Relaxed structures: V4MoPt5

Films of V4MoPt5 with (110) faces were cut to different thicknesses. Each has the bulk's composition, and bare surfaces. The in-plane lattice was held at the bulk's, and all atoms relaxed.

The (110) surface of V4MoPt5 (P4/mmm), 3.8 Å film, relaxed in r2SCAN:
20
Lattice="19.6861 0 0 0 3.8018 0 0 0 14.892" pbc="T T F"
Pt 2.131 0 6.536
Pt 5.969 0 6.529
Pt 9.843 0 6.525
Pt 13.717 0 6.529
Pt 17.555 0 6.536
Mo 0 1.901 6.681
V 4.022 1.901 6.667
V 7.912 1.901 6.662
V 11.775 1.901 6.662
V 15.664 1.901 6.667
Mo 0 0 8.211
V 4.022 0 8.225
V 7.912 0 8.23
V 11.775 0 8.23
V 15.664 0 8.225
Pt 2.131 1.901 8.356
Pt 5.969 1.901 8.363
Pt 9.843 1.901 8.367
Pt 13.717 1.901 8.363
Pt 17.555 1.901 8.356

The (110) surface of V4MoPt5 (P4/mmm), 3.8 Å film, relaxed in PBEsol:
20
Lattice="19.555 0 0 0 3.7837 0 0 0 14.892" pbc="T T F"
Pt 2.103 0 6.543
Pt 5.922 0 6.541
Pt 9.778 0 6.536
Pt 13.633 0 6.541
Pt 17.452 0 6.543
Mo 0 1.892 6.674
V 3.987 1.892 6.666
V 7.855 1.892 6.663
V 11.7 1.892 6.663
V 15.569 1.892 6.666
Mo 0 0 8.218
V 3.987 0 8.226
V 7.855 0 8.229
V 11.7 0 8.229
V 15.569 0 8.226
Pt 2.103 1.892 8.349
Pt 17.452 1.892 8.349
Pt 5.922 1.892 8.351
Pt 9.778 1.892 8.356
Pt 13.633 1.892 8.351

The (110) surface of V4MoPt5 (P4/mmm), 5.7 Å film, relaxed in r2SCAN:
30
Lattice="19.6861 0 0 0 3.8018 0 0 0 16.7839" pbc="T T F"
Pt 2.127 0 6.537
Pt 5.975 0 6.535
Pt 9.843 0 6.535
Pt 13.711 0 6.535
Pt 17.559 0 6.537
Mo 0 1.901 6.589
V 3.997 1.901 6.585
V 7.901 1.901 6.605
V 11.785 1.901 6.605
V 15.689 1.901 6.585
Mo 0 0 8.392
V 4.015 0 8.392
V 7.893 0 8.392
V 11.793 0 8.392
V 15.671 0 8.392
Pt 2.054 1.901 8.392
Pt 5.939 1.901 8.392
Pt 9.843 1.901 8.392
Pt 13.747 1.901 8.392
Pt 17.633 1.901 8.392
Pt 2.127 0 10.247
Pt 5.975 0 10.249
Pt 9.843 0 10.249
Pt 13.711 0 10.249
Pt 17.559 0 10.247
Mo 0 1.901 10.195
V 3.997 1.901 10.199
V 7.901 1.901 10.179
V 11.785 1.901 10.179
V 15.689 1.901 10.199

The (110) surface of V4MoPt5 (P4/mmm), 5.7 Å film, relaxed in PBEsol:
30
Lattice="19.555 0 0 0 3.7837 0 0 0 16.7839" pbc="T T F"
Pt 2.09 0 6.547
Pt 5.917 0 6.548
Pt 9.778 0 6.548
Pt 13.638 0 6.548
Pt 17.465 0 6.547
Mo 0 1.892 6.566
V 3.958 1.892 6.59
V 7.843 1.892 6.616
V 11.712 1.892 6.616
V 15.597 1.892 6.59
Mo 0 0 8.392
V 3.975 0 8.392
V 7.835 0 8.392
V 11.72 0 8.392
V 15.58 0 8.392
Pt 2.025 1.892 8.392
Pt 5.884 1.892 8.392
Pt 9.778 1.892 8.392
Pt 13.671 1.892 8.392
Pt 17.53 1.892 8.392
Pt 2.09 0 10.237
Pt 5.917 0 10.236
Pt 9.778 0 10.236
Pt 13.638 0 10.236
Pt 17.465 0 10.237
Mo 0 1.892 10.217
V 3.958 1.892 10.194
V 7.843 1.892 10.168
V 11.712 1.892 10.168
V 15.597 1.892 10.194

The (110) surface of V4MoPt5 (P4/mmm), 7.6 Å film, relaxed in r2SCAN:
40
Lattice="19.6861 0 0 0 3.8018 0 0 0 18.6759" pbc="T T F"
Pt 2.138 0 6.529
Pt 5.95 0 6.528
Pt 9.843 0 6.533
Pt 13.736 0 6.528
Pt 17.548 0 6.529
Mo 0 1.901 6.531
V 4.003 1.901 6.606
V 7.917 1.901 6.598
V 11.769 1.901 6.598
V 15.683 1.901 6.606
Mo 0 0 8.174
V 4.017 0 8.341
V 7.896 0 8.315
V 11.79 0 8.315
V 15.669 0 8.341
Pt 2.077 1.901 8.389
Pt 5.959 1.901 8.387
Pt 9.843 1.901 8.394
Pt 13.727 1.901 8.387
Pt 17.609 1.901 8.389
Pt 2.077 0 10.287
Pt 5.959 0 10.289
Pt 9.843 0 10.282
Pt 13.727 0 10.289
Pt 17.609 0 10.287
V 4.017 1.901 10.335
V 15.669 1.901 10.335
V 7.896 1.901 10.361
V 11.79 1.901 10.361
Mo 0 1.901 10.502
Mo 0 0 12.144
V 4.003 0 12.07
V 7.917 0 12.078
V 11.769 0 12.078
V 15.683 0 12.07
Pt 2.138 1.901 12.147
Pt 5.95 1.901 12.148
Pt 9.843 1.901 12.143
Pt 13.736 1.901 12.148
Pt 17.548 1.901 12.147
